Li2SrTaNbO7 (P4/nmm)

Li2SrTaNbO7 was derived from Li2SrNb2O7 (I4/mmm) by making a 2 + 2 superlattice of Nb and Ta (001) planes, then rearranging the Ta and Nb atoms into a pattern of space group P4/nmm.

How was it computed?
PBEsol: plane-wave DFT (VASP), gave the structure
HSE06@PBE: hybrid DFT (GPAW), at the PBEsol geometry
MACE-MPA-0: machine-learned potential, relaxed for itself

Computing times, on virtual CPUs of a shared server
Method | k-points | One run
PBEsol (VASP) | 6×6×1 | not given
HSE06@PBE (GPAW) | 3×3×1 | 2.9 min on 6 CPUs
MACE-MPA-0 | n/a | 1 s on 1 CPU
One run is the wall time to compute the 24-atom cell from scratch, at fixed geometry with those k-points, plus any analysis of its bands, orbitals and charges, which differs between methods.

The HSE06@PBE k-mesh misses a band edge, which was reached by a step of 0.21 eV along the PBEsol bands.

Where are the atoms?
{"space_group": "P4/nmm (No. 129, origin choice 1)", "abc_angstrom": [3.947, 3.947, 18.08], "angles": [90, 90, 90], "sites": [["Li", "2b", 0, 0, 0.5], ["Li", "2a", 0, 0, 0], ["O", "4f", 0, 0, 0.3532], ["O", "4f", 0, 0, 0.1439], ["O", "2c", 0.5, 0, 0.4683], ["O", "2c", 0.5, 0, 0.0302], ["O", "2c", 0.5, 0, 0.2487], ["Sr", "2c", 0, 0.5, 0.2483], ["Ta", "2c", 0.5, 0, 0.3641], ["Nb", "2c", 0.5, 0, 0.1336]]}

What does the calculation predict?
Property | PBEsol | HSE06@PBE | MACE-MPA-0
Band gap (eV) | 1.58 | 3.56 | n/a
Formation energy (eV/atom) | −2.842 | n/a | −2.864
Volume per atom (Å³) | 11.74 | n/a | 12.41
Bulk modulus (GPa) | n/a | n/a | 120

In PBEsol the gap is indirect; the valence edge is mainly O p; the conduction edge is mainly Nb d.

What is known of its stability?
At 0 K, MACE-MPA-0 finds no imaginary vibration at the zone centre.